Relaxed structures: SnSi3O8

In SnSi3O8, one Si atom in 6 (site 1 of 2) was replaced by Al or In. All runs used one cell of 24 atoms, in which the atoms and the lattice relaxed.

Al substituting for Si (site 1 of 2) in SnSi3O8 (C2), 1 in 6, spin-polarized, relaxed in PBEsol (VASP):
{"group": "C2", "cell": {"a": 16.595, "b": 7.529, "c": 7.428, "beta": 115.94}, "sites": [["Al", "2b", 0, 0.0374, 0.5], ["O", "4c", 0.0628, 0.6581, 0.1836], ["O", "4c", 0.0644, 0.4134, 0.9383], ["O", "4c", 0.0681, 0.9095, 0.4292], ["O", "4c", 0.0708, 0.1694, 0.6966], ["O", "4c", 0.1424, 0.5962, 0.577], ["O", "4c", 0.1458, 0.1124, 0.0956], ["O", "4c", 0.2198, 0.8048, 0.4138], ["O", "4c", 0.2216, 0.3341, 0.9401], ["Si", "2a", 0, 0.5329, 0], ["Si", "4c", 0.1228, 0.7448, 0.4027], ["Si", "4c", 0.1253, 0.2545, 0.9146], ["Sn", "4c", 0.2497, 0.4677, 0.7502]]}

In substituting for Si (site 1 of 2) in SnSi3O8 (C2), 1 in 6, spin-polarized, relaxed in PBEsol (VASP):
{"group": "C2", "cell": {"a": 16.357, "b": 7.384, "c": 7.433, "beta": 116.35}, "sites": [["In", "2a", 0, 0.5551, 0], ["O", "4c", 0.0295, 0.1942, 0.6971], ["O", "4c", 0.0458, 0.714, 0.2436], ["O", "4c", 0.089, 0.9461, 0.5349], ["O", "4c", 0.1074, 0.4058, 0.02], ["O", "4c", 0.1367, 0.0483, 0.0496], ["O", "4c", 0.1492, 0.6101, 0.6245], ["O", "4c", 0.2121, 0.2535, 0.8737], ["O", "4c", 0.2224, 0.8242, 0.4529], ["Si", "2b", 0, 0.0654, 0.5], ["Si", "4c", 0.1207, 0.2285, 0.909], ["Si", "4c", 0.1258, 0.7713, 0.4572], ["Sn", "4c", 0.249, 0.9436, 0.2524]]}
